Relaxed structures: Ca3SnO

The amount of Bi in Ca3SnO was varied, by putting it in place of one Sn atom in cells of 40 and 20 atoms. In each cell the atoms and the lattice relaxed.

Ca3SnO (Pm-3m), relaxed in vdW-DF-cx (VASP):
{"group": "Pm-3m", "cell": {"a": 4.784}, "sites": [["Ca", "3c", 0, 0.5, 0.5], ["O", "1b", 0.5, 0.5, 0.5], ["Sn", "1a", 0, 0, 0]]}

Bi substituting for Sn in Ca3SnO (Pm-3m), 12.5% Bi, spin-polarized, relaxed in r2SCAN (our DFT code):
{"group": "Pm-3m", "cell": {"a": 9.638}, "sites": [["Bi", "1a", 0, 0, 0], ["Ca", "12i", 0, 0.2532, 0.2532], ["Ca", "12j", 0.2505, 0.2505, 0.5], ["O", "8g", 0.2494, 0.2494, 0.2494], ["Sn", "1b", 0.5, 0.5, 0.5], ["Sn", "3c", 0, 0.5, 0.5], ["Sn", "3d", 0, 0, 0.5]]}

Bi substituting for Sn in Ca3SnO (Pm-3m), 12.5% Bi, spin-polarized, relaxed in PBEsol (our DFT code):
{"group": "Pm-3m", "cell": {"a": 9.555}, "sites": [["Bi", "1a", 0, 0, 0], ["Ca", "12i", 0, 0.2529, 0.2529], ["Ca", "12j", 0.2503, 0.2503, 0.5], ["O", "8g", 0.2495, 0.2495, 0.2495], ["Sn", "1b", 0.5, 0.5, 0.5], ["Sn", "3c", 0, 0.5, 0.5], ["Sn", "3d", 0, 0, 0.5]]}

Bi substituting for Sn in Ca3SnO (Pm-3m), 12.5% Bi, spin-polarized, relaxed in r2SCAN+D3(BJ)-ATM (our DFT code):
{"group": "Pm-3m", "cell": {"a": 9.592}, "sites": [["Bi", "1a", 0, 0, 0], ["Ca", "12i", 0, 0.2532, 0.2532], ["Ca", "12j", 0.2505, 0.2505, 0.5], ["O", "8g", 0.2494, 0.2494, 0.2494], ["Sn", "1b", 0.5, 0.5, 0.5], ["Sn", "3c", 0, 0.5, 0.5], ["Sn", "3d", 0, 0, 0.5]]}

Bi substituting for Sn in Ca3SnO (Pm-3m), 25% Bi, relaxed in r2SCAN (our DFT code):
{"group": "Im-3m", "cell": {"a": 9.642}, "sites": [["Bi", "2a", 0, 0, 0], ["Ca", "24h", 0, 0.2527, 0.2527], ["O", "8c", 0.25, 0.25, 0.25], ["Sn", "6b", 0, 0, 0.5]]}

Bi substituting for Sn in Ca3SnO (Pm-3m), 25% Bi, relaxed in PBEsol (our DFT code):
{"group": "Im-3m", "cell": {"a": 9.561}, "sites": [["Bi", "2a", 0, 0, 0], ["Ca", "24h", 0, 0.2526, 0.2526], ["O", "8c", 0.25, 0.25, 0.25], ["Sn", "6b", 0, 0, 0.5]]}

Bi substituting for Sn in Ca3SnO (Pm-3m), 25% Bi, relaxed in SG4 (VASP):
{"group": "Im-3m", "cell": {"a": 9.591}, "sites": [["Bi", "2a", 0, 0, 0], ["Ca", "24h", 0, 0.2525, 0.2525], ["O", "8c", 0.25, 0.25, 0.25], ["Sn", "6b", 0, 0, 0.5]]}

Bi substituting for Sn in Ca3SnO (Pm-3m), 25% Bi, relaxed in vdW-DF-cx (VASP):
{"group": "Im-3m", "cell": {"a": 9.579}, "sites": [["Bi", "2a", 0, 0, 0], ["Ca", "24h", 0, 0.2526, 0.2526], ["O", "8c", 0.25, 0.25, 0.25], ["Sn", "6b", 0, 0, 0.5]]}

Bi substituting for Sn in Ca3SnO (Pm-3m), 25% Bi, relaxed in r2SCAN+D3(BJ)-ATM (our DFT code):
{"group": "Im-3m", "cell": {"a": 9.595}, "sites": [["Bi", "2a", 0, 0, 0], ["Ca", "24h", 0, 0.2526, 0.2526], ["O", "8c", 0.25, 0.25, 0.25], ["Sn", "6b", 0, 0, 0.5]]}
